Computed properties of Nb2RuCrN2 (P4mm)

This crystal was built from Nb2WCrN2 (P4mm; itself made from NbCrN by substitution) by replacing W by Ru.

VASP relaxed the cell in PBEsol, with PBE PAW potentials (N, Cr_pv, Nb_sv, Ru_pv), a 520 eV cutoff, Gaussian smearing of 0.1 eV. A copy was also relaxed with the machine-learned potential PET-OMat-S.

Computing times, on virtual CPUs of a shared server
Method | k-points | One run
PBEsol (VASP) | 13×13×5 | 1.7 min on 1 CPU
r2SCAN (VASP) | 13×13×5 | 98 s on 2 CPUs
PET-OMat-S | n/a | under 1 s on 1 CPU
One run is the wall time to compute the 6-atom cell from scratch, at fixed geometry with those k-points, plus any analysis of its bands, orbitals and charges, which differs between methods.

The properties listed below are for a state with no moment on Cr. The plasma energy is the unscreened one, from the bands' slopes on the Fermi surface, which was sampled on a fine grid of its own, and not on the k-mesh. It is not the plasmon's energy, which is shifted by transitions between bands. Among metals that have been measured, Drude fits to optical data mostly come within 10% of such values for simple and noble metals. They are up to about 40% lower for transition metals and their compounds, and lower still for strongly correlated ones. The mean over directions is a root mean square, and can be far from the value in any one direction: here the values in the basal plane and along c differ by a factor of up to 2.0. The product ρλ of resistivity and mean free path follows from the Fermi surface alone, which was sampled on a fine grid of its own, and not on the k-mesh. It assumes one mean free path λ for all electrons, and gives neither ρ nor λ by itself. The smaller it is, the less resistivity a thin film's or wire's surfaces add. As a guide to real films it is rough: among metals that have been measured, fits to resistivity against thickness match it for some, and are larger for most, at times tenfold. The mean over directions is a harmonic one, and can be far from the value in any one direction: here the values in the basal plane and along c differ by a factor of up to 2.6.

The crystal is tetragonal (P4mm). Its primitive cell in JSON:
{"lattice_angstrom": [[3.0148, 0.0, 0.0], [0.0, 3.0148, 0.0], [0.0, 0.0, 7.4531]], "species": ["N", "N", "Cr", "Nb", "Nb", "Ru"], "fractional": [[0.0, 0.0, 0.1318], [0.5, 0.5, 0.8658], [0.5, 0.5, 0.605], [0.5, 0.5, 0.1601], [0.0, 0.0, 0.8297], [0.0, 0.0, 0.4075]]}

At 0 K, PET-OMat-S finds no imaginary vibration in a supercell of 24 atoms.

Formation energy (eV/atom): PBEsol gives −0.828, PET-OMat-S gives −0.619
Volume per atom (Å³): PBEsol gives 11.29, PET-OMat-S gives 11.80
Drude plasma energy (mean over directions), in eV: PBEsol gives 4.58
Resistivity times mean free path, ρλ (mean over directions), in 10⁻¹⁶ Ω m²: PBEsol gives 10.0

It has no band gap in PBEsol, and the states at the Fermi level are mainly Cr d, Ru d and Nb d.